Ta3TiV2Pt2 (I4mm)

This crystal was built from Nb2MoPt (P4/mmm) by replacing Nb by Ti, then replacing 75% of the Ti by Ta in an ordered pattern, then replacing Mo by V.

r2SCAN: meta-GGA DFT (our DFT code), gave the structure
HSE06: hybrid DFT (our DFT code), relaxed for itself
PBEsol: plane-wave DFT (our DFT code), relaxed for itself
MACE-MPA-0: machine-learned potential, relaxed for itself

Computing times, on virtual CPUs of a shared AMD EPYC server
Method | k-points | One run
r2SCAN (our DFT code) | 8×8×8 | 1.7 min on 1 CPU
r2SCAN (GPAW) | 8×8×8 | not given
PBEsol (our DFT code) | 8×8×8 | 64 s on 1 CPU
r2SCAN (our DFT code, second run) | 8×8×8 | 2.5 min on 2 CPUs
HSE06 (our DFT code) | 7×7×7 | 74 s on 8 CPUs
MACE-MPA-0 | n/a | under 1 s on 1 CPU
One run is the wall time to compute the 8-atom cell from scratch, at fixed geometry with those k-points, plus any analysis of its bands, orbitals and charges, which differs between methods.

HSE06 tends to make a metal's bands too wide and its moments too large, so a GGA is often nearer to measurement. The density of states is a broadened average over interpolated bands, and can be 20% or more from the value at the Fermi level itself.

Property | r2SCAN | HSE06 | PBEsol | MACE-MPA-0
Formation energy (eV/atom) | −0.417 | −0.478 | −0.380 | −0.367
Volume per atom (Å³) | 15.86 | 15.78 | 15.57 | 16.09
Bulk modulus (GPa) | n/a | n/a | 222 | n/a
Density of states at E_F (states/eV per atom) | 0.83 | 0.65 | 0.88 | n/a
Shear modulus (GPa) | n/a | n/a | 62 | n/a
Debye temperature from elasticity (K) | n/a | n/a | 278 | n/a

It has no band gap in r2SCAN, and the states at the Fermi level are mainly V d and Ta d. It has none in HSE06 either.

At 0 K, PBEsol finds no imaginary vibration at the zone centre, though MACE-MPA-0 finds it unstable, with imaginary vibration at the zone centre (down to 53i cm⁻¹).

The crystal is tetragonal (I4mm). Its primitive cell in extended XYZ format, in Å:
8
Lattice="-3.1943 3.1943 0 -3.1943 -3.1943 0 3.1943 0 6.2173" pbc="T T T"
Ta 0 0 1.475
Ta -3.194 0 1.477
Ta 0 0 4.732
Ti -3.194 0 4.728
V -1.597 1.597 6.212
V -1.597 -1.597 6.212
Pt -1.597 -1.597 3.125
Pt -1.597 1.597 3.125